Relaxed structures: HfTi

In HfTi, every Ti atom was replaced by Zr, Nb or Ta. Each began in the structure of HfTi, and the atoms and the lattice relaxed within its symmetry.

HfTa (Cm), relaxed in PBEsol:
{"group": "Cm", "cell": {"a": 10.708, "b": 3.356, "c": 6.895, "beta": 109.05}, "sites": [["Hf", "2a", 0.1686, 0, 0.1002], ["Hf", "2a", 0.1715, 0, 0.5736], ["Hf", "2a", 0.492, 0, 0.75], ["Ta", "2a", 0.3328, 0.5, 0.9299], ["Ta", "2a", 0.3502, 0.5, 0.4094], ["Ta", "2a", 0.4848, 0, 0.2369]]}

HfZr (Cm), held on the lattice of HfTi, relaxed in PBEsol:
{"group": "Cm", "cell": {"a": 10.928, "b": 3.058, "c": 7.116, "beta": 103.98}, "sites": [["Hf", "2a", 0.3068, 0.5, 0.8629], ["Hf", "2a", 0.3615, 0.5, 0.4707], ["Hf", "2a", 0.4715, 0, 0.1963], ["Zr", "2a", 0.0255, 0.5, 0.8036], ["Zr", "2a", 0.1413, 0, 0.5299], ["Zr", "2a", 0.1934, 0, 0.1366]]}
